Relaxed structures: Mg3Se2S

Biaxial strain was applied to Mg3Se2S in the (010) plane. Positive strain is tensile. Indices refer to the conventional cell of the ordered crystal (Cmc21). On the hexagonal axes of the simpler crystal in which Se and S aren't told apart, (010) is of the type {10-10}. The atoms and the rest of the lattice relaxed, so that the only stress is the imposed one.

Mg3Se2S (Cmc21), +0.5% biaxial strain in the (010) plane, relaxed in PBEsol (VASP):
{"group": "Cmc2_1", "cell": {"a": 12.533, "b": 7.152, "c": 6.687}, "sites": [["Mg", "4a", 0, 0.3448, 0.51], ["Mg", "8b", 0.1611, 0.1721, 0.9915], ["S", "4a", 0, 0.3356, 0.8777], ["Se", "8b", 0.1648, 0.1707, 0.3772]]}

Mg3Se2S (Cmc21), +1% biaxial strain in the (010) plane, relaxed in PBEsol (VASP):
{"group": "Cmc2_1", "cell": {"a": 12.596, "b": 7.112, "c": 6.72}, "sites": [["Mg", "4a", 0, 0.3449, 0.5106], ["Mg", "8b", 0.1611, 0.172, 0.992], ["S", "4a", 0, 0.3341, 0.8772], ["Se", "8b", 0.1648, 0.1724, 0.3766]]}

Mg3Se2S (Cmc21), +1.5% biaxial strain in the (010) plane, relaxed in PBEsol (VASP):
{"group": "Cmc2_1", "cell": {"a": 12.658, "b": 7.073, "c": 6.753}, "sites": [["Mg", "4a", 0, 0.345, 0.5112], ["Mg", "8b", 0.1611, 0.1719, 0.9925], ["S", "4a", 0, 0.3326, 0.8767], ["Se", "8b", 0.1648, 0.1741, 0.376]]}

Mg3Se2S (Cmc21), +1.5% biaxial strain in the (010) plane, other dimensions held, relaxed in PBEsol (VASP):
{"group": "Cmc2_1", "cell": {"a": 12.658, "b": 7.192, "c": 6.753}, "sites": [["Mg", "4a", 0, 0.3448, 0.5101], ["Mg", "8b", 0.161, 0.1721, 0.9918], ["S", "4a", 0, 0.3351, 0.8774], ["Se", "8b", 0.1648, 0.1712, 0.377]]}
